Crystal record: Sn2CrMoS8 (P3m1)

Sn2CrMoS8 was derived from Sn2WMoS8 (P3m1; itself made from MoS2 by substitution) by replacing W by Cr.

How was it computed?
We optimised the atoms and lattice with plane-wave r2SCAN+rVV10 in our DFT code, keeping the symmetry. We then ran the hybrid HSE06 (VASP) on the result.

Computing times, on virtual CPUs of a shared AMD EPYC server
Method | k-points | One run
r2SCAN+rVV10 (our DFT code) | 10×10×1 | 47 s on 2 CPUs
r2SCAN (VASP) | 10×10×1 | not given
mTASK (VASP) | 10×10×1 | not given
HSE06 (VASP) | 10×10×1 | not given
HSE06 (our DFT code) | 10×10×1 | 71 s on 8 CPUs
One run is the wall time to compute the 12-atom cell from scratch, at fixed geometry with those k-points, plus any analysis of its bands, orbitals and charges, which differs between methods. HSE06 (VASP) takes its exact exchange from every second k-point along each axis.

A machine-learned potential finds that this structure, once disturbed, distorts and gains at least 109 meV per atom. r2SCAN+rVV10 tends to overstate a metal's moments. The formation energy's elemental references include the S8 molecule. HSE06 tends to make a metal's bands too wide and its moments too large, so a GGA is often nearer to measurement. The density of states is a broadened average over interpolated bands, and can be 20% or more from the value at the Fermi level itself. Bulk Sn2CrMoS8 was computed with parallel spins. At its relaxed geometry under rVV10, the lower of two antiparallel starts ends about 105 meV per magnetic atom lower, so the moment, gap and stability given are not the ground state's.

What does the calculation predict?
Method | Formation energy (eV/atom) | Spin moment per atom (μB) | Volume per atom (Å³) | Density of states within 0.4 eV of E_F (states/eV per atom)
r2SCAN+rVV10 | −0.498 | 0.17 | 20.28 | 0.19
HSE06 | n/a | 0.17 | n/a | 0.14

It has no band gap in r2SCAN+rVV10, and the states at the Fermi level are mainly S p and Cr d. It has none in HSE06 either. LDA+SOC in the program VASP disagrees on the spin moment per atom, giving 0.01 μB.

What is known of its stability?
At 0 K, r2SCAN+rVV10 finds it unstable in this magnetic order.

Where are the atoms?
The crystal is trigonal, P3m1 (No. 156), with a = 3.408 Å, c = 24.203 Å. Its sites are S 1b (1/3, 2/3, 0.3008), 1a (0, 0, 0.1805), 1b (1/3, 2/3, 0.4351), 1a (0, 0, 0.0655), 1b (1/3, 2/3, 0.8194), 1a (0, 0, 0.6953), 1b (1/3, 2/3, 0.9424), 1a (0, 0, 0.5611); Mo 1a (0, 0, 0.8810); Sn 1a (0, 0, 0.3679), 1b (1/3, 2/3, 0.6281); Cr 1b (1/3, 2/3, 0.1229).